Relaxed structures: Hf3Ta2WN6

A uniaxial stress strained Hf3Ta2WN6 along [11-20]. Positive strain is tensile. The atoms and the rest of the lattice relaxed, so that the only stress is the imposed one.

Hf3Ta2WN6 (P3m1), -3% uniaxial strain along [11-20], relaxed in r2SCAN (VASP):
{"group": "Cm", "cell": {"a": 5.252, "b": 2.916, "c": 16.91, "beta": 90.02}, "sites": [["Hf", "2a", 0.3329, 0, 0.2537], ["Hf", "2a", 0.3458, 0, 0.9148], ["Hf", "2a", 0.4965, 0.5, 0.4161], ["N", "2a", 0.1639, 0.5, 0.5031], ["N", "2a", 0.1648, 0.5, 0.3344], ["N", "2a", 0.1651, 0.5, 0.6661], ["N", "2a", 0.1676, 0.5, 0.1606], ["N", "2a", 0.1685, 0.5, 0.0063], ["N", "2a", 0.1689, 0.5, 0.8294], ["Ta", "2a", 0.3319, 0, 0.5825], ["Ta", "2a", 0.4955, 0.5, 0.7495], ["W", "2a", 0.4985, 0.5, 0.0836]]}

Hf3Ta2WN6 (P3m1), -3% uniaxial strain along [11-20], relaxed in PBEsol (VASP):
{"group": "Cm", "cell": {"a": 5.232, "b": 2.906, "c": 16.745, "beta": 90.02}, "sites": [["Hf", "2a", 0.3338, 0, 0.253], ["Hf", "2a", 0.3424, 0, 0.9151], ["Hf", "2a", 0.4964, 0.5, 0.4162], ["N", "2a", 0.1643, 0.5, 0.5036], ["N", "2a", 0.1652, 0.5, 0.334], ["N", "2a", 0.1657, 0.5, 0.6665], ["N", "2a", 0.1672, 0.5, 0.1605], ["N", "2a", 0.1684, 0.5, 0.0055], ["N", "2a", 0.1686, 0.5, 0.8296], ["Ta", "2a", 0.333, 0, 0.5829], ["Ta", "2a", 0.4965, 0.5, 0.7497], ["W", "2a", 0.4985, 0.5, 0.0833]]}

Hf3Ta2WN6 (P3m1), -1.5% uniaxial strain along [11-20], relaxed in r2SCAN (VASP):
{"group": "Cm", "cell": {"a": 5.229, "b": 2.961, "c": 16.851, "beta": 90.02}, "sites": [["Hf", "2a", 0.3329, 0, 0.2536], ["Hf", "2a", 0.3405, 0, 0.9151], ["Hf", "2a", 0.4981, 0.5, 0.4159], ["N", "2a", 0.1651, 0.5, 0.503], ["N", "2a", 0.1656, 0.5, 0.3342], ["N", "2a", 0.1658, 0.5, 0.6661], ["N", "2a", 0.1671, 0.5, 0.1607], ["N", "2a", 0.1679, 0.5, 0.0062], ["N", "2a", 0.168, 0.5, 0.8295], ["Ta", "2a", 0.3324, 0, 0.5825], ["Ta", "2a", 0.4976, 0.5, 0.7496], ["W", "2a", 0.4992, 0.5, 0.0836]]}

Hf3Ta2WN6 (P3m1), -1.5% uniaxial strain along [11-20], relaxed in PBEsol (VASP):
{"group": "Cm", "cell": {"a": 5.211, "b": 2.951, "c": 16.678, "beta": 90.02}, "sites": [["Hf", "2a", 0.3334, 0, 0.2528], ["Hf", "2a", 0.3377, 0, 0.9153], ["Hf", "2a", 0.498, 0.5, 0.416], ["N", "2a", 0.1654, 0.5, 0.5036], ["N", "2a", 0.1658, 0.5, 0.3338], ["N", "2a", 0.1663, 0.5, 0.6665], ["N", "2a", 0.1669, 0.5, 0.1607], ["N", "2a", 0.1677, 0.5, 0.0052], ["N", "2a", 0.1677, 0.5, 0.8298], ["Ta", "2a", 0.333, 0, 0.5829], ["Ta", "2a", 0.4986, 0.5, 0.7499], ["W", "2a", 0.4995, 0.5, 0.0833]]}

Hf3Ta2WN6 (P3m1), +1.5% uniaxial strain along [11-20], relaxed in r2SCAN (VASP):
{"group": "Cm", "cell": {"a": 5.185, "b": 3.051, "c": 16.733, "beta": 90.01}, "sites": [["Hf", "2a", 0.1662, 0.5, 0.2533], ["Hf", "2a", 0.1704, 0.5, 0.9155], ["Hf", "2a", 0.4983, 0.5, 0.4156], ["N", "2a", 0.3319, 0, 0.5028], ["N", "2a", 0.3323, 0, 0.3339], ["N", "2a", 0.3329, 0, 0.6661], ["N", "2a", 0.334, 0, 0.1612], ["N", "2a", 0.3343, 0, 0.8298], ["N", "2a", 0.3346, 0, 0.006], ["Ta", "2a", 0.1657, 0.5, 0.5824], ["Ta", "2a", 0.4992, 0.5, 0.7499], ["W", "2a", 0.0001, 0, 0.0835]]}

Hf3Ta2WN6 (P3m1), +1.5% uniaxial strain along [11-20], relaxed in PBEsol (VASP):
{"group": "Cm", "cell": {"a": 5.169, "b": 3.041, "c": 16.555, "beta": 90.02}, "sites": [["Hf", "2a", 0.1665, 0.5, 0.2525], ["Hf", "2a", 0.1693, 0.5, 0.9157], ["Hf", "2a", 0.4981, 0.5, 0.4157], ["N", "2a", 0.3321, 0, 0.5034], ["N", "2a", 0.3323, 0, 0.3335], ["N", "2a", 0.3332, 0, 0.6665], ["N", "2a", 0.3337, 0, 0.161], ["N", "2a", 0.3342, 0, 0.8301], ["N", "2a", 0.3345, 0, 0.0052], ["Ta", "2a", 0.1663, 0.5, 0.5829], ["Ta", "2a", 0.4993, 0.5, 0.7502], ["W", "2a", 0.0003, 0, 0.0832]]}

Hf3Ta2WN6 (P3m1), +3% uniaxial strain along [11-20], relaxed in r2SCAN (VASP):
{"group": "Cm", "cell": {"a": 5.166, "b": 3.096, "c": 16.679, "beta": 90.02}, "sites": [["Hf", "2a", 0.1659, 0.5, 0.2532], ["Hf", "2a", 0.171, 0.5, 0.9157], ["Hf", "2a", 0.4971, 0.5, 0.4154], ["N", "2a", 0.3307, 0, 0.5026], ["N", "2a", 0.3315, 0, 0.3338], ["N", "2a", 0.3324, 0, 0.6661], ["N", "2a", 0.3346, 0, 0.83], ["N", "2a", 0.3354, 0, 0.1614], ["N", "2a", 0.336, 0, 0.0062], ["Ta", "2a", 0.1647, 0.5, 0.5823], ["Ta", "2a", 0.4991, 0.5, 0.7499], ["W", "2a", 0.0016, 0, 0.0835]]}

Hf3Ta2WN6 (P3m1), +3% uniaxial strain along [11-20], relaxed in PBEsol (VASP):
{"group": "Cm", "cell": {"a": 5.151, "b": 3.086, "c": 16.495, "beta": 90.03}, "sites": [["Hf", "2a", 0.1664, 0.5, 0.2525], ["Hf", "2a", 0.1706, 0.5, 0.9159], ["Hf", "2a", 0.4966, 0.5, 0.4156], ["N", "2a", 0.3309, 0, 0.5033], ["N", "2a", 0.3315, 0, 0.3334], ["N", "2a", 0.3329, 0, 0.6665], ["N", "2a", 0.3343, 0, 0.1612], ["N", "2a", 0.3348, 0, 0.8302], ["N", "2a", 0.3357, 0, 0.0053], ["Ta", "2a", 0.1658, 0.5, 0.5828], ["Ta", "2a", 0.4991, 0.5, 0.7502], ["W", "2a", 0.0013, 0, 0.0831]]}

Hf3Ta2WN6 (P3m1), +3% uniaxial strain along [11-20], other dimensions held, relaxed in r2SCAN (VASP):
{"group": "Cm", "cell": {"a": 5.207, "b": 3.096, "c": 16.79, "beta": 90.0}, "sites": [["Hf", "2a", 0.1656, 0.5, 0.7466], ["Hf", "2a", 0.1694, 0.5, 0.0845], ["Hf", "2a", 0.4979, 0.5, 0.5845], ["N", "2a", 0.3311, 0, 0.4972], ["N", "2a", 0.3318, 0, 0.6661], ["N", "2a", 0.3325, 0, 0.334], ["N", "2a", 0.3342, 0, 0.1703], ["N", "2a", 0.3355, 0, 0.8389], ["N", "2a", 0.3358, 0, 0.9936], ["Ta", "2a", 0.1646, 0.5, 0.4177], ["Ta", "2a", 0.4996, 0.5, 0.2502], ["W", "2a", 0.002, 0, 0.9165]]}

Hf3Ta2WN6 (P3m1), +3% uniaxial strain along [11-20], other dimensions held, relaxed in PBEsol (VASP):
{"group": "Cm", "cell": {"a": 5.19, "b": 3.086, "c": 16.614, "beta": 90.0}, "sites": [["Hf", "2a", 0.1661, 0.5, 0.7473], ["Hf", "2a", 0.1695, 0.5, 0.0843], ["Hf", "2a", 0.4973, 0.5, 0.5843], ["N", "2a", 0.3311, 0, 0.4965], ["N", "2a", 0.3317, 0, 0.6665], ["N", "2a", 0.3329, 0, 0.3335], ["N", "2a", 0.3345, 0, 0.8391], ["N", "2a", 0.3345, 0, 0.17], ["N", "2a", 0.3356, 0, 0.9945], ["Ta", "2a", 0.1655, 0.5, 0.4172], ["Ta", "2a", 0.4996, 0.5, 0.2499], ["W", "2a", 0.0017, 0, 0.9169]]}
